Relaxed structures: CuCo2S4

One point defect at a time was put into CuCo2S4: Cu vacancy; Co-on-Cu antisite. The perfect cell has 28 atoms. Its lattice was held, and the atoms relaxed.

A neutral Co-on-Cu antisite in CuCo2S4 (I41/amd), 28-atom cell, spin-polarized, relaxed in PBE (VASP):
{"group": "P-4m2", "cell": {"a": 6.702, "c": 9.478}, "sites": [["Co", "1c", 0.5, 0.5, 0.5], ["Co", "4j", 0, 0.2509, 0.378], ["Co", "4k", 0.2522, 0.5, 0.127], ["Cu", "1a", 0, 0, 0], ["Cu", "2g", 0, 0.5, 0.7514], ["S", "4j", 0, 0.2233, 0.6128], ["S", "4j", 0, 0.277, 0.1408], ["S", "4k", 0.2339, 0.5, 0.3689], ["S", "4k", 0.2761, 0.5, 0.8892]]}
